Relaxed structures: Fe5Ge2

In Fe5Ge2, the spins of the Fe atoms were started parallel, alternating in sign from one plane of Fe to the next, or absent. The atoms, the lattice and the sizes of the moments relaxed in each state.

Fe5Ge2 (C2/m), spins ferromagnetic, relaxed in PBEsol (GPAW):
{"group": "C2/m", "cell": {"a": 8.391, "b": 3.199, "c": 6.201, "beta": 96.54}, "sites": [["Fe", "2a", 0, 0, 0], ["Fe", "4i", 0.1388, 0, 0.4261], ["Fe", "4i", 0.2076, 0.5, 0.1433], ["Ge", "4i", 0.0808, 0.5, 0.7248]]}

Fe5Ge2 (C2/m), no spin, relaxed in r2SCAN (VASP):
{"group": "C2/m", "cell": {"a": 7.815, "b": 3.48, "c": 5.687, "beta": 96.5}, "sites": [["Fe", "2a", 0, 0, 0], ["Fe", "4i", 0.1444, 0, 0.4338], ["Fe", "4i", 0.2134, 0.5, 0.148], ["Ge", "4i", 0.0769, 0.5, 0.7347]]}

Fe5Ge2 (C2/m), no spin, relaxed in PBEsol (GPAW):
{"group": "C2/m", "cell": {"a": 7.834, "b": 3.486, "c": 5.684, "beta": 96.41}, "sites": [["Fe", "2a", 0, 0, 0], ["Fe", "4i", 0.1451, 0, 0.4329], ["Fe", "4i", 0.2137, 0.5, 0.1475], ["Ge", "4i", 0.0763, 0.5, 0.7341]]}
